Relaxed structures: In2SeS

One point defect at a time was put into In2SeS: S-on-Se antisite (site 2 of 2); In vacancy (site 3 of 4). The perfect cell has 32 atoms. Its lattice was held, and the atoms relaxed.

In2SeS (P3m1), relaxed in PBE+D3(BJ) (Quantum ESPRESSO):
{"group": "P3m1", "cell": {"a": 3.956, "c": 16.283}, "sites": [["In", "1b", "1/3", "2/3", 0.4063], ["In", "1b", "1/3", "2/3", 0.5776], ["In", "1c", "2/3", "1/3", 0.0937], ["In", "1c", "2/3", "1/3", 0.9224], ["S", "1a", 0, 0, 0.1633], ["S", "1c", "2/3", "1/3", 0.3367], ["Se", "1a", 0, 0, 0.8408], ["Se", "1c", "2/3", "1/3", 0.6591]]}

A neutral S-on-Se antisite (site 2 of 2) in In2SeS (P3m1), 32-atom cell, relaxed in PBE+D3(BJ) (Quantum ESPRESSO):
{"group": "P3m1", "cell": {"a": 7.911, "c": 16.283}, "sites": [["In", "1a", 0, 0, 0.078], ["In", "1a", 0, 0, 0.9066], ["In", "1b", "1/3", "2/3", 0.4218], ["In", "1b", "1/3", "2/3", 0.5931], ["In", "3d", 0.0004, 0.5002, 0.9069], ["In", "3d", 0.0008, 0.5004, 0.0783], ["In", "3d", 0.33, 0.165, 0.4207], ["In", "3d", 0.3326, 0.1663, 0.5923], ["S", "1a", 0, 0, 0.3497], ["S", "1a", 0, 0, 0.6627], ["S", "1c", "2/3", "1/3", 0.8375], ["S", "3d", 0.1667, 0.3334, 0.837], ["S", "3d", 0.5003, 0.0006, 0.6621], ["Se", "1c", "2/3", "1/3", 0.1593], ["Se", "3d", 0.0004, 0.5002, 0.3399], ["Se", "3d", 0.1663, 0.3326, 0.1601]]}

A neutral In vacancy (site 3 of 4) in In2SeS (P3m1), 32-atom cell, spin-polarized, relaxed in PBE+D3(BJ) (Quantum ESPRESSO):
{"group": "P3m1", "cell": {"a": 7.911, "c": 16.283}, "sites": [["In", "1a", 0, 0, 0.9826], ["In", "1b", "1/3", "2/3", 0.4202], ["In", "1b", "1/3", "2/3", 0.5917], ["In", "3d", 0.3325, 0.1663, 0.5922], ["In", "3d", 0.3328, 0.1664, 0.4192], ["In", "3d", 0.5033, 0.0066, 0.9046], ["In", "3d", 0.5045, 0.0091, 0.0767], ["S", "1a", 0, 0, 0.6629], ["S", "1c", "2/3", "1/3", 0.8299], ["S", "3d", 0.0013, 0.5006, 0.6625], ["S", "3d", 0.1479, 0.2958, 0.8638], ["Se", "1a", 0, 0, 0.3365], ["Se", "1c", "2/3", "1/3", 0.1645], ["Se", "3d", 0.0017, 0.5008, 0.3376], ["Se", "3d", 0.1417, 0.2833, 0.1215]]}
